EuFe2Pt4Ga6 (Immm)

The starting structure is that of TbFe6Ga6 (Immm), with Tb replaced by Eu, and the Fe on one of its sites replaced by Pt.

VASP relaxed the atoms and the lattice in PBE+U, with PBE PAW potentials (Fe_pv, Ga_d, Eu, Pt), a 520 eV cutoff, Gaussian smearing of 0.1 eV, U = 6 eV on Eu f and 5×5×2 k-points along the computed cell's own vectors. The spins are collinear and spin–orbit coupling is left out, so no moment has an orbital part. An atom's moment is the part within a sphere round it, so the atoms' moments needn't add up to the cell's. In a test, such moments on V to Ni lay typically 0.2 to 0.4 μB from measured ordered moments. In a test, a search of spin orders like the one below ended with antiparallel spins for three in four known antiferromagnets, and with parallel ones for seven in eight ferromagnets.

Computing times, on virtual CPUs of a shared Intel Xeon server
Method | k-points | Work | Runs | Total CPU time
PBE+U (VASP) | 5×5×2 | 1 cell of 26 atoms, relaxed | 8 | 52 h
A total includes any relaxation, mostly from another method's geometry, and further runs for band edges, spin states, other properties or references, whose cells and meshes can differ.

The PBE+U formation energy is against the pure elements, each relaxed by the same method, and has no fitted corrections. In a test on known compounds, such values lay typically 0.05 eV per atom from measured enthalpies, and over 0.18 in one case of ten. It doesn't show whether the crystal is stable against other compounds.

The crystal is orthorhombic (Immm). Its 26-atom cell in fractional coordinates:
a, b, c = 5.513, 6.811, 12.457 Å; α, β, γ = 87.04°, 90°, 113.87°
Fe 0.3773 0.7546 0.1227
Fe 0.6227 0.2454 0.8773
Fe 0.8773 0.7546 0.6227
Fe 0.1227 0.2454 0.3773
Ga 0.4164 0.8329 0.9164
Ga 0.3237 0.6474 0.3237
Ga 0.1763 0.3526 0.1763
Ga 0.1766 0.3532 0.8234
Ga 0.5836 0.1671 0.0836
Ga 0.3234 0.6468 0.6766
Ga 0.9164 0.8329 0.4164
Ga 0.8237 0.6474 0.8237
Ga 0.6763 0.3526 0.6763
Ga 0.6766 0.3532 0.3234
Ga 0.0836 0.1671 0.5836
Ga 0.8234 0.6468 0.1766
Eu 0 0 0
Eu 0.5 0 0.5
Pt 0.25 0 0.75
Pt 0 0.5 0
Pt 0.25 0 0.25
Pt 0.5 0.5 0
Pt 0.75 0 0.25
Pt 0.5 0.5 0.5
Pt 0.75 0 0.75
Pt 0 0.5 0.5

Spin moments in μB, in the same order of atoms:
PBE+U: 2.33 2.33 −2.33 −2.33 −0.03 0.00 0.00 −0.02 −0.03 0.02 0.03 0.00 0.00 0.02 0.03 −0.02 −6.71 6.71 0.00 0.06 0.00 0.06 0.00 −0.06 0.00 −0.06

Property | Method and value
Net spin moment of the 26-atom cell | PBE+U gives 0.00 μB
Formation energy | PBE+U gives −0.492 eV/atom
Volume | PBE+U gives 16.43 Å³ per atom

In PBE+U the state given has antiparallel spins that cancel, and no gap or one of under 0.1 eV. Its spins started with sizes of 3 μB on Fe and 7 μB on Eu. The cell was doubled to hold this order. The crystal was first relaxed from a start with the spin of Eu opposed to those of the 3d metals, and two other patterns of signs were then tried at that geometry. The lower lay 44 meV per atom of Eu or Fe below the first state, so it was relaxed in its turn and is the one given. The first had antiparallel spins that don't cancel, with a net moment of 4.99 μB for this cell. An order that wasn't tried may lie lower. The relaxation kept the symmetry of the atoms and their starting spins. Any distortions of under 0.02 Å were then averaged out.